Crystal record: Zr2HO3 (Pn-3m)

This crystal was modelled from ZrH2 (Fm-3m) by replacing 75% of the H by O in an ordered pattern.

How was it computed?
GPAW relaxed the cell in PBE, with GPAW's PBE PAW data sets, plane waves to 800 eV, Gaussian smearing of 0.1 eV. A copy was also relaxed with the machine-learned potential MACE-MPA-0.

Computing times, on virtual CPUs of a shared server
Method | k-points | One run
PBE (GPAW) | 7×7×7 | 2.7 min on 2 CPUs
MACE-MPA-0 | n/a | under 1 s on 1 CPU
One run is the wall time to compute the 12-atom cell from scratch, at fixed geometry with those k-points, plus any analysis of its bands, orbitals and charges, which differs between methods.

A machine-learned potential finds that this structure, once disturbed, distorts and gains at least 17 meV per atom. The density of states is a broadened average over interpolated bands, and can be 20% or more from the value at the Fermi level itself. The orbitals' densities at the program's own Fermi level add up to more than the PBE density of states. Two such values in three are over 10% too low, and some by half.

Where are the atoms?
The crystal is cubic (Pn-3m). Its primitive cell in fractional coordinates:
a, b, c = 5.084, 5.084, 5.084 Å; α, β, γ = 90°, 90°, 90°
O 0.25 0.25 0.25
O 0.25 0.75 0.75
O 0.75 0.75 0.25
O 0.75 0.75 0.75
O 0.75 0.25 0.25
O 0.25 0.25 0.75
H 0.75 0.25 0.75
H 0.25 0.75 0.25
Zr 0 0 0
Zr 0 0.5 0.5
Zr 0.5 0 0.5
Zr 0.5 0.5 0

What does the calculation predict?
Formation energy (eV/atom): PBE gives −2.495, MACE-MPA-0 gives −2.681
Volume per atom (Å³): PBE gives 10.95, MACE-MPA-0 gives 11.04
Bulk modulus (GPa): MACE-MPA-0 gives 218
Density of states within 0.4 eV of E_F (states/eV per atom): PBE gives 0.54

It has no band gap in PBE, and the states at the Fermi level are mainly Zr d.

What is known of its stability?
At 0 K, MACE-MPA-0 finds it unstable, with imaginary vibration at the zone centre (down to 57i cm⁻¹).